Y3Sc2GaN6 (P3m1)

This crystal was modelled from Y3Sc2InN6 (P3m1; itself made from ScN by substitution) by replacing In by Ga.

Method
The geometry is from PBE (VASP, 520 eV cutoff) under symmetry constraints. Values from the machine-learned potential PET-OMat-S follow a separate relaxation.

Computing times, on virtual CPUs of a shared server
Method | k-points | One run
PBE (VASP) | 9×9×2 | 3.9 min on 1 CPU
PET-OMat-S | n/a | under 1 s on 1 CPU
One run is the wall time to compute the 12-atom cell from scratch, at fixed geometry with those k-points, plus any analysis of its bands, orbitals and charges, which differs between methods.

Properties
Band gap (eV): PBE gives 0.37
Formation energy (eV/atom): PBE gives −1.437, PET-OMat-S gives −1.492
Volume per atom (Å³): PBE gives 12.82, PET-OMat-S gives 12.81
Bulk modulus (GPa): PET-OMat-S gives 169
Harmonic-mean electron mass (m_e): PBE gives 0.289
Harmonic-mean hole mass (m_e): PBE gives 0.52

In PBE the gap is indirect; the valence edge is mainly N p; the conduction edge is mainly Y d and Sc d. mBJ in the program VASP has no result, as it failed a test of convergence.

Stability
At 0 K, PET-OMat-S finds no imaginary vibration in a supercell of 48 atoms.

Structure
The crystal is trigonal, P3m1 (No. 156), with a = 3.330 Å, c = 16.018 Å. Its sites are N 1b (1/3, 2/3, 0.9133), 1a (0, 0, 0.7529), 1c (2/3, 1/3, 0.5766), 1b (1/3, 2/3, 0.4301), 1a (0, 0, 0.2535), 1c (2/3, 1/3, 0.0737); Sc 1a (0, 0, 0.9932), 1c (2/3, 1/3, 0.8334); Y 1b (1/3, 2/3, 0.6629), 1c (2/3, 1/3, 0.3438), 1b (1/3, 2/3, 0.1633); Ga 1a (0, 0, 0.5033). Y has 6 N at 2.37 to 2.41 Å; Sc has 6 N at 2.31 to 2.32 Å; Ga has 6 N at 2.25 Å.